Relaxed structures: SnO2

In SnO2, one Sn atom in 8 was replaced by B, Al or Ge. All runs used one cell of 24 atoms, in which the atoms and the lattice relaxed.

B substituting for Sn in SnO2 (P42/mnm), 1 in 8, relaxed in r2SCAN (VASP):
24
Lattice="0 6.7873 -0.0752 0 0.0738 -6.7981 -6.251 -3.4306 3.4366" pbc="T T T"
O -2.823 0.203 -4.695
O -0.308 0.203 -4.695
B -1.566 0.71 -4.269
O -1.566 1.89 -3.54
Sn -3.128 3.382 -3.395
Sn -0.003 3.382 -3.395
O -1.566 4.594 -3.37
O -4.675 -2.055 -3.346
Sn -4.586 0.009 -3.339
O -4.698 2.079 -3.306
O -6.238 -0.026 -2.039
O -3.136 -0.042 -2.018
O -3.194 3.36 -1.306
Sn -0.017 6.769 -0.111
Sn -3.114 -0.018 -0.035
O -4.707 1.302 0.015
O -1.566 1.332 -0.028
Sn -4.796 3.366 0.022
Sn -1.566 3.391 -0.004
O -1.566 5.433 -0.027
O -4.685 -1.351 0.131
O -6.246 3.314 1.344
O -3.144 3.33 1.323
O -6.188 -0.07 2.131

B substituting for Sn in SnO2 (P42/mnm), 1 in 8, relaxed in PBEsol (VASP):
24
Lattice="0 6.8057 -0.0692 0 0.0679 -6.804 -6.2618 -3.4368 3.4366" pbc="T T T"
O -2.828 0.201 -4.702
O -0.308 0.201 -4.702
B -1.568 0.71 -4.279
O -1.568 1.887 -3.536
O -4.679 -2.065 -3.355
Sn -3.13 3.385 -3.392
Sn -0.006 3.385 -3.392
O -1.568 4.602 -3.373
Sn -4.589 0.007 -3.336
O -4.704 2.084 -3.301
O -0.02 6.757 -2.101
O -6.246 -0.033 -2.041
O -3.117 -0.048 -2.032
O -3.202 3.371 -1.297
Sn -0.014 6.791 -0.111
Sn -3.122 -0.015 -0.042
O -4.719 1.304 0.012
O -1.568 1.336 -0.028
Sn -4.809 3.376 0.032
Sn -1.568 3.405 0.003
O -1.568 5.452 -0.011
O -4.694 -1.352 0.135
O -3.152 3.336 1.326
O -6.196 -0.066 2.14

Al substituting for Sn in SnO2 (P42/mnm), 1 in 8, relaxed in r2SCAN (VASP):
{"group": "Immm", "cell": {"a": 6.682, "b": 6.702, "c": 12.653}, "sites": [["Al", "2d", 0, 0.5, 0], ["O", "4g", 0, 0.2057, 0], ["O", "4h", 0, 0.1969, 0.5], ["O", "8l", 0, 0.1941, 0.2499], ["O", "8m", 0.1895, 0.5, 0.1156], ["O", "8m", 0.1939, 0.5, 0.3731], ["Sn", "2b", 0, 0.5, 0.5], ["Sn", "4i", 0, 0, 0.1227], ["Sn", "4i", 0, 0, 0.3761], ["Sn", "4j", 0, 0.5, 0.2439]]}

Al substituting for Sn in SnO2 (P42/mnm), 1 in 8, relaxed in PBEsol (VASP):
{"group": "Immm", "cell": {"a": 6.69, "b": 6.714, "c": 12.687}, "sites": [["Al", "2d", 0, 0.5, 0], ["O", "4g", 0, 0.2056, 0], ["O", "4h", 0, 0.1965, 0.5], ["O", "8l", 0, 0.1937, 0.2497], ["O", "8m", 0.1891, 0.5, 0.1154], ["O", "8m", 0.1934, 0.5, 0.3731], ["Sn", "2b", 0, 0.5, 0.5], ["Sn", "4i", 0, 0, 0.1225], ["Sn", "4i", 0, 0, 0.3759], ["Sn", "4j", 0, 0.5, 0.2438]]}

Ge substituting for Sn in SnO2 (P42/mnm), 1 in 8, relaxed in r2SCAN (VASP):
{"group": "Immm", "cell": {"a": 6.679, "b": 6.691, "c": 12.662}, "sites": [["Ge", "2d", 0, 0.5, 0], ["O", "4e", 0.1965, 0, 0], ["O", "4f", 0.2052, 0, 0.5], ["O", "8l", 0, 0.3056, 0.3732], ["O", "8l", 0, 0.3127, 0.1151], ["O", "8m", 0.1936, 0, 0.2491], ["Sn", "2b", 0, 0.5, 0.5], ["Sn", "4i", 0, 0, 0.1233], ["Sn", "4i", 0, 0, 0.3765], ["Sn", "4j", 0, 0.5, 0.2456]]}
